Relaxed structures: BaCuCoF6

Films of BaCuCoF6 with (100) faces were cut to different thicknesses. Each has the bulk's composition, and bare surfaces. Indices refer to the conventional cell of the ordered crystal (C2). The in-plane lattice was held at the bulk's, and all atoms relaxed.

The (100) surface of BaCuCoF6 (C2), 5.6 Å film, spin-polarized, relaxed in PBEsol:
18
Lattice="5.4924 0 0 0 9.0096 0 0 0 17.9407" pbc="T T F"
F 4.724 2.685 6.691
F 3.811 6.037 7.257
Cu 3.414 1.618 7.41
F 4.425 8.903 7.386
F 2.014 0.378 7.823
Co 3.019 7.621 7.791
F 2.424 3.125 8.203
Ba 0.089 4.472 8.19
F 1.315 6.829 8.287
F 4.595 2.324 9.654
F 3.486 7.63 9.738
Ba 0.328 8.976 9.75
Co 2.891 3.116 10.149
F 3.896 4.883 10.118
Cu 2.496 6.123 10.531
F 1.485 4.398 10.555
F 2.099 1.532 10.684
F 1.185 7.19 11.25

The (100) surface of BaCuCoF6 (C2), 8.4 Å film, spin-polarized, relaxed in PBEsol:
27
Lattice="5.4924 0 0 0 9.0096 0 0 0 20.7336" pbc="T T F"
F 4.45 2.648 6.716
F 3.71 8.899 6.671
F 3.699 5.929 7.129
Cu 3.22 1.551 7.551
Co 2.915 7.545 7.702
Ba 0.108 4.438 8.004
F 1.299 6.784 8.339
F 2.024 0.356 8.448
F 2.346 3.083 8.452
F 3.974 7.546 9.358
F 4.484 2.106 9.572
F 4.317 4.71 10.218
Ba 0.278 0.027 10.367
Co 3.024 3.101 10.367
Cu 3.024 6.186 10.367
F 1.732 4.71 10.516
F 1.564 2.106 11.162
F 2.075 7.546 11.376
F 4.025 0.356 12.286
F 3.703 3.083 12.282
F 4.75 6.784 12.394
Ba 0.448 4.438 12.729
Co 3.134 7.545 13.032
Cu 2.829 1.551 13.183
F 2.35 5.929 13.604
F 1.598 2.648 14.018
F 2.338 8.899 14.062

The (100) surface of BaCuCoF6 (C2), 11.2 Å film, spin-polarized, relaxed in PBEsol:
36
Lattice="5.4924 0 0 0 9.0096 0 0 0 23.5265" pbc="T T F"
F 4.307 2.731 6.564
F 3.761 8.904 6.739
F 3.702 6.008 7.128
Cu 3.182 1.591 7.495
Ba 0.097 4.445 7.825
Co 2.903 7.581 7.78
F 1.96 0.388 8.361
F 2.308 3.132 8.445
F 1.289 6.78 8.447
F 4.582 2.068 9.346
F 3.786 7.586 9.549
F 4.234 4.748 9.934
Ba 0.339 0.006 10.333
Co 3.175 3.073 10.268
Cu 2.945 6.113 10.517
F 1.882 4.533 10.98
F 2.008 1.794 11.077
F 1.877 7.351 11.57
F 4.311 2.847 11.956
F 4.179 6.298 12.45
F 4.306 0.028 12.546
Cu 3.242 1.608 13.009
Ba 0.357 4.51 13.193
Co 3.012 7.578 13.259
F 1.954 0.243 13.593
F 2.402 3.081 13.977
F 1.606 6.573 14.181
F 4.899 2.275 15.079
F 3.88 7.637 15.082
F 4.228 4.893 15.165
Co 3.285 3.076 15.747
Ba 0.599 8.949 15.701
Cu 3.006 6.096 16.031
F 2.486 1.503 16.398
F 2.427 4.4 16.788
F 1.881 7.236 16.962
